Relaxed structures: NbWSe4

In NbWSe4, one Se atom in 16 (next to 3 Nb) was replaced by Cl or As. All runs used one cell of 24 atoms, in which the atoms and the lattice relaxed.

Cl substituting for Se (next to 3 Nb) in NbWSe4 (P-6m2), 1 in 16, relaxed in rVV10:
{"group": "P3m1", "cell": {"a": 6.828, "c": 13.077}, "sites": [["Cl", "1a", 0, 0, 0.1217], ["Nb", "1b", "1/3", "2/3", 0.9998], ["Nb", "3d", 0.3496, 0.1748, 0.9998], ["Se", "1a", 0, 0, 0.8742], ["Se", "1b", "1/3", "2/3", 0.3724], ["Se", "1b", "1/3", "2/3", 0.628], ["Se", "3d", 0.002, 0.501, 0.1338], ["Se", "3d", 0.3331, 0.1666, 0.6282], ["Se", "3d", 0.3332, 0.1666, 0.3722], ["Se", "3d", 0.5, 0, 0.8668], ["W", "1a", 0, 0, 0.5003], ["W", "3d", 0.5001, 0.0002, 0.5003]]}

As substituting for Se (next to 3 Nb) in NbWSe4 (P-6m2), 1 in 16, relaxed in rVV10:
{"group": "P3m1", "cell": {"a": 6.849, "c": 13.047}, "sites": [["As", "1a", 0, 0, 0.1355], ["Nb", "1b", "1/3", "2/3", 0.0007], ["Nb", "3d", 0.3254, 0.1627, 0.0006], ["Se", "1a", 0, 0, 0.8651], ["Se", "1b", "1/3", "2/3", 0.3717], ["Se", "1b", "1/3", "2/3", 0.6276], ["Se", "3d", 0.3325, 0.1662, 0.3717], ["Se", "3d", 0.3338, 0.1669, 0.6277], ["Se", "3d", 0.5, 0.0001, 0.1318], ["Se", "3d", 0.5003, 0.0006, 0.8685], ["W", "1a", 0, 0, 0.5001], ["W", "3d", 0, 0.5, 0.4996]]}
